Relaxed structures: HgZn2SSe2

In HgZn2SSe2, one Se atom in 12 (next to 2 Hg and 2 Zn) was replaced by As, Sb or I. All runs used one cell of 36 atoms, in which the atoms and the lattice relaxed.

HgZn2SSe2 (Cm), relaxed in r2SCAN+D4:
{"group": "Cm", "cell": {"a": 13.405, "b": 4.006, "c": 5.748, "beta": 115.04}, "sites": [["Hg", "2a", 0.1612, 0.5, 0.6468], ["S", "2a", 0.4889, 0, 0.2215], ["Se", "2a", 0.1663, 0, 0.9535], ["Se", "2a", 0.3456, 0.5, 0.5817], ["Zn", "2a", 0.3415, 0, 0.334], ["Zn", "2a", 0.4966, 0.5, 0.0125]]}

As substituting for Se (next to 2 Hg and 2 Zn) in HgZn2SSe2 (Cm), 1 in 12, relaxed in r2SCAN:
36
Lattice="-6.7673 -5.9751 0.0436 6.7673 -5.9751 -0.0436 -4.9889 0 10.5076" pbc="T T T"
Se 4.386 -5.98 0.527
Se -2.368 -7.967 0.595
Se -2.382 -3.979 0.57
Zn -3.033 -9.974 1.838
Zn -3.033 -5.959 1.838
Zn -3.006 -1.992 1.856
Se 1.307 -7.967 1.983
Se -5.473 -5.968 2.031
Se 1.294 -3.991 1.987
Hg 0.496 -1.992 3.539
Hg 0.496 -9.946 3.562
Hg 0.496 -5.987 3.562
S -2.042 -9.963 3.949
S -2.042 -5.971 3.949
S -2.033 -1.992 3.981
Zn -2.509 -7.967 5.15
Zn 4.292 -5.967 5.111
Zn -2.475 -3.991 5.154
Se -4.88 -7.967 5.845
Se 1.934 -5.969 5.801
Se -4.834 -3.99 5.845
Zn -5.516 -9.963 7.121
As -1.122 -7.967 7.119
Zn -5.516 -5.971 7.121
Zn -5.484 -1.992 7.132
Se -7.967 -5.934 7.298
Se -1.2 -4.025 7.255
Hg -2.01 -9.734 8.734
Hg -2.01 -6.199 8.734
Hg -1.969 -1.992 8.793
S -4.538 -9.965 9.241
S -4.538 -5.969 9.241
S -4.494 -1.992 9.243
Zn -4.998 -7.967 10.419
Zn 1.765 -5.98 10.38
Zn -5.003 -3.978 10.424

As substituting for Se (next to 2 Hg and 2 Zn) in HgZn2SSe2 (Cm), 1 in 12, relaxed in PBEsol:
36
Lattice="-6.7136 -5.9372 0.0449 6.7136 -5.9372 -0.0449 -4.9517 0 10.4452" pbc="T T T"
Se 4.346 -5.944 0.517
Se -2.355 -7.916 0.584
Se -2.368 -3.951 0.562
Zn -3.007 -9.911 1.827
Zn -3.007 -5.922 1.827
Zn -2.98 -1.979 1.851
Se 1.293 -7.916 1.976
Se -5.435 -5.929 2.026
Se 1.279 -3.966 1.981
Hg 0.49 -9.882 3.539
Hg 0.49 -5.95 3.539
Hg 0.491 -1.979 3.518
S -2.021 -9.899 3.925
S -2.021 -5.934 3.925
S -2.011 -1.979 3.961
Zn -2.492 -7.916 5.111
Zn 4.262 -5.928 5.079
Zn -2.452 -3.968 5.124
Se -4.846 -7.916 5.81
Se 1.913 -5.931 5.761
Se -4.8 -3.964 5.806
Zn -5.475 -9.901 7.081
As -1.116 -7.916 7.075
Zn -5.475 -5.931 7.081
Zn -5.434 -1.979 7.092
Se -1.198 -4.009 7.221
Se -7.912 -5.887 7.266
Hg -2 -9.673 8.688
Hg -2 -6.16 8.688
Hg -1.953 -1.979 8.726
S -4.499 -9.902 9.187
S -4.499 -5.931 9.187
S -4.452 -1.979 9.19
Zn 1.75 -5.944 10.315
Zn -4.96 -7.916 10.355
Zn -4.964 -3.952 10.36

As substituting for Se (next to 2 Hg and 2 Zn) in HgZn2SSe2 (Cm), 1 in 12, relaxed in r2SCAN+D4:
36
Lattice="-6.7416 -5.9486 0.045 6.7416 -5.9486 -0.045 -4.9724 0 10.472" pbc="T T T"
Se 4.369 -5.953 0.521
Se -2.357 -7.931 0.594
Se -2.372 -3.961 0.566
Zn -3.024 -9.931 1.83
Zn -3.024 -5.932 1.83
Zn -2.995 -1.983 1.85
Se 1.303 -7.931 1.976
Se -5.454 -5.94 2.025
Se 1.288 -3.974 1.98
Hg 0.492 -1.983 3.529
Hg 0.491 -9.901 3.555
Hg 0.491 -5.962 3.555
S -2.037 -9.918 3.934
S -2.037 -5.944 3.934
S -2.027 -1.983 3.967
Zn -2.502 -7.931 5.13
Zn 4.277 -5.94 5.092
Zn -2.465 -3.974 5.137
Se -4.862 -7.931 5.827
Se 1.928 -5.942 5.781
Se -4.814 -3.972 5.826
Zn -5.498 -9.919 7.098
As -1.116 -7.931 7.09
Zn -5.498 -5.944 7.098
Zn -5.461 -1.983 7.109
Se -1.197 -4.009 7.231
Se -7.939 -5.905 7.276
Hg -2.008 -9.688 8.705
Hg -2.008 -6.175 8.705
Hg -1.963 -1.983 8.763
S -4.523 -9.921 9.21
S -4.523 -5.942 9.21
S -4.478 -1.983 9.212
Zn 1.756 -5.954 10.343
Zn -4.98 -7.931 10.384
Zn -4.985 -3.96 10.388

Sb substituting for Se (next to 2 Hg and 2 Zn) in HgZn2SSe2 (Cm), 1 in 12, spin-polarized, relaxed in r2SCAN:
36
Lattice="-6.8206 -5.9699 0.0396 6.8206 -5.9699 -0.0396 -5.0215 0 10.5592" pbc="T T T"
Se -2.399 -7.96 0.589
Se 4.444 -5.985 0.566
Se -2.376 -3.964 0.606
Zn -3.068 -9.965 1.833
Zn -3.068 -5.955 1.833
Zn -3.042 -1.99 1.896
Se 1.32 -7.96 1.982
Se -5.514 -5.948 2.035
Se 1.307 -4.002 1.995
Hg 0.476 -1.99 3.518
Hg 0.501 -9.922 3.587
Hg 0.501 -5.997 3.587
S -2.052 -9.953 3.928
S -2.052 -5.967 3.928
S -2.045 -1.99 4.01
Zn -2.62 -7.96 5.082
Zn -2.471 -11.913 5.17
Zn -2.471 -4.006 5.17
Se -4.967 -7.96 5.842
Se 1.99 -5.952 5.808
Se -4.831 -3.997 5.847
Zn -5.564 -9.963 7.136
Zn -5.564 -5.957 7.136
Sb -1.105 -7.96 7.154
Zn -5.358 -1.99 7.176
Se -8.022 -5.868 7.322
Se -1.202 -4.081 7.283
Hg -8.711 -7.96 8.82
Hg -2.101 -9.763 8.926
Hg -2.101 -6.156 8.926
S -4.631 -9.961 9.289
S -4.631 -5.959 9.289
S -4.436 -1.99 9.303
Zn 1.795 -5.993 10.441
Zn -5.061 -7.96 10.491
Zn -5.026 -3.956 10.48

Sb substituting for Se (next to 2 Hg and 2 Zn) in HgZn2SSe2 (Cm), 1 in 12, spin-polarized, relaxed in PBEsol:
36
Lattice="-6.766 -5.9313 0.0408 6.766 -5.9313 -0.0408 -4.9836 0 10.4923" pbc="T T T"
Se -2.387 -7.908 0.577
Se 4.402 -5.949 0.555
Se -2.364 -3.936 0.596
Zn -3.044 -9.901 1.819
Zn -3.044 -5.916 1.819
Zn -3.013 -1.977 1.891
Se 1.308 -7.908 1.976
Se -5.476 -5.908 2.032
Se 1.29 -3.978 1.991
Hg 0.473 -1.977 3.497
Hg 0.493 -9.854 3.564
Hg 0.493 -5.963 3.564
S -2.031 -9.887 3.903
S -2.031 -5.93 3.903
S -2.021 -1.977 3.99
Zn -2.61 -7.908 5.038
Zn -2.446 -11.834 5.139
Zn -2.446 -3.983 5.139
Se -4.935 -7.908 5.809
Se 1.97 -5.913 5.765
Se -4.796 -3.972 5.806
Zn -5.523 -9.902 7.097
Sb -1.091 -7.908 7.091
Zn -5.523 -5.915 7.097
Zn -5.302 -1.977 7.13
Se -1.201 -4.067 7.249
Se -7.967 -5.818 7.29
Hg -8.645 -7.908 8.752
Hg -2.086 -9.691 8.864
Hg -2.086 -6.126 8.864
S -4.588 -9.897 9.233
S -4.588 -5.92 9.233
S -4.396 -1.977 9.248
Zn -5.021 -7.908 10.423
Zn 1.779 -5.955 10.372
Zn -4.987 -3.931 10.413

Sb substituting for Se (next to 2 Hg and 2 Zn) in HgZn2SSe2 (Cm), 1 in 12, spin-polarized, relaxed in r2SCAN+D4:
36
Lattice="-6.7948 -5.9422 0.041 6.7948 -5.9422 -0.041 -5.0049 0 10.523" pbc="T T T"
Se -2.391 -7.923 0.586
Se 4.43 -5.959 0.562
Se -2.365 -3.945 0.603
Zn -3.059 -9.919 1.824
Zn -3.059 -5.927 1.824
Zn -3.03 -1.981 1.892
Se 1.316 -7.923 1.974
Se -5.494 -5.916 2.029
Se 1.301 -3.987 1.988
Hg 0.472 -1.981 3.502
Hg 0.494 -9.873 3.581
Hg 0.494 -5.973 3.581
S -2.048 -9.906 3.912
S -2.048 -5.94 3.912
S -2.037 -1.981 3.998
Zn -2.616 -7.923 5.063
Zn -2.46 -11.857 5.152
Zn -2.46 -3.989 5.152
Se -4.952 -7.923 5.823
Se 1.985 -5.925 5.787
Se -4.81 -3.979 5.828
Zn -5.546 -9.918 7.112
Sb -1.099 -7.923 7.123
Zn -5.546 -5.928 7.112
Zn -5.334 -1.981 7.153
Se -7.994 -5.833 7.3
Se -1.199 -4.071 7.259
Hg -8.675 -7.923 8.785
Hg -2.1 -9.711 8.9
Hg -2.1 -6.135 8.9
S -4.617 -9.915 9.257
S -4.617 -5.931 9.257
S -4.416 -1.981 9.272
Zn 1.788 -5.967 10.403
Zn -5.007 -3.937 10.444
Zn -5.045 -7.923 10.456

I substituting for Se (next to 2 Hg and 2 Zn) in HgZn2SSe2 (Cm), 1 in 12, relaxed in r2SCAN:
36
Lattice="-6.841 -6.0525 0.0235 6.841 -6.0525 -0.0235 -5.0116 0 10.5301" pbc="T T T"
Se -2.388 -8.07 0.595
Se 4.487 -6.069 0.615
Se -2.354 -4.018 0.638
Zn -3.041 -10.088 1.847
Zn -3.041 -6.052 1.847
Zn -3.071 -2.017 1.882
Se 1.323 -8.07 1.968
Se -5.501 -6.051 1.992
Se 1.34 -4.036 1.969
Hg 0.515 -10.088 3.512
Hg 0.515 -6.052 3.512
Hg 0.48 -2.017 3.497
S -2.041 -10.085 3.959
S -2.041 -6.055 3.959
S -2.053 -2.017 3.987
Zn -2.645 -8.07 4.978
Zn 4.34 -6.043 5.122
Zn -2.501 -4.044 5.145
Se -4.929 -8.07 5.82
Se 1.974 -6.035 5.789
Se -4.867 -4.052 5.813
Zn -5.542 -10.096 7.094
Zn -5.542 -6.044 7.094
Zn -5.269 -2.017 7.077
Se -8.004 -6.043 7.232
Se -1.163 -4.044 7.208
I -1.169 -8.07 7.281
Hg -1.913 -2.017 8.799
Hg -2.106 -5.683 9.064
Hg -8.947 -4.405 9.087
S -4.628 -10.088 9.246
S -4.628 -6.052 9.246
S -4.502 -2.017 9.254
Zn -5.032 -8.07 10.446
Zn 1.828 -6.063 10.409
Zn -5.013 -4.024 10.433

I substituting for Se (next to 2 Hg and 2 Zn) in HgZn2SSe2 (Cm), 1 in 12, relaxed in PBEsol:
36
Lattice="-6.7848 -6.0212 0.0215 6.7848 -6.0212 -0.0215 -4.9676 0 10.4531" pbc="T T T"
Se -2.372 -8.028 0.578
Se 4.444 -6.036 0.599
Se -2.341 -3.999 0.621
Zn -3.019 -10.034 1.83
Zn -3.019 -6.023 1.83
Zn -3.041 -2.007 1.869
Se 1.311 -8.028 1.964
Se -5.463 -6.022 1.988
Se 1.322 -4.013 1.967
Hg 0.508 -10.034 3.485
Hg 0.508 -6.023 3.485
Hg 0.478 -2.007 3.48
S -2.02 -10.035 3.929
S -2.02 -6.021 3.929
S -2.029 -2.007 3.962
Zn -2.63 -8.028 4.932
Zn 4.303 -6.011 5.086
Zn -2.482 -4.025 5.107
Se 1.948 -6.002 5.745
Se -4.901 -8.028 5.783
Se -4.837 -4.033 5.766
Zn -5.22 -2.007 7.027
Zn -5.492 -10.047 7.052
Zn -5.492 -6.009 7.052
I -1.16 -8.028 7.222
Se -7.944 -6.009 7.194
Se -1.159 -4.026 7.173
Hg -1.908 -2.007 8.733
Hg -2.07 -5.705 8.969
Hg -8.855 -4.331 8.99
S -4.565 -10.036 9.184
S -4.565 -6.02 9.184
S -4.457 -2.007 9.193
Zn 1.823 -6.03 10.336
Zn -4.981 -8.028 10.371
Zn -4.961 -4.005 10.357

I substituting for Se (next to 2 Hg and 2 Zn) in HgZn2SSe2 (Cm), 1 in 12, relaxed in r2SCAN+D4:
36
Lattice="-6.8156 -6.0254 0.0231 6.8156 -6.0254 -0.0231 -4.9926 0 10.4888" pbc="T T T"
Se -2.381 -8.034 0.594
Se 4.477 -6.045 0.617
Se -2.339 -3.998 0.64
Zn -3.027 -10.044 1.841
Zn -3.027 -6.024 1.841
Zn -3.061 -2.008 1.876
Se 1.317 -8.034 1.957
Se -5.477 -6.025 1.982
Se 1.339 -4.018 1.959
Hg 0.512 -10.044 3.499
Hg 0.512 -6.024 3.499
Hg 0.475 -2.008 3.485
S -2.03 -10.04 3.945
S -2.03 -6.028 3.945
S -2.046 -2.008 3.972
Zn -2.628 -8.034 4.966
Zn 4.325 -6.016 5.1
Zn -2.491 -4.026 5.123
Se -4.907 -8.034 5.794
Se 1.966 -6.008 5.764
Se -4.85 -4.034 5.787
Zn -5.256 -2.008 7.048
Zn -5.523 -10.049 7.063
Zn -5.523 -6.019 7.063
Se -7.973 -6.016 7.198
Se -1.158 -4.027 7.175
I -1.167 -8.034 7.263
Hg -1.904 -2.008 8.762
Hg -2.101 -5.652 9.037
Hg -8.917 -4.391 9.061
S -4.618 -10.042 9.207
S -4.618 -6.026 9.207
S -4.483 -2.008 9.216
Zn -5.016 -8.034 10.402
Zn 1.824 -6.036 10.366
Zn -4.991 -4.007 10.389
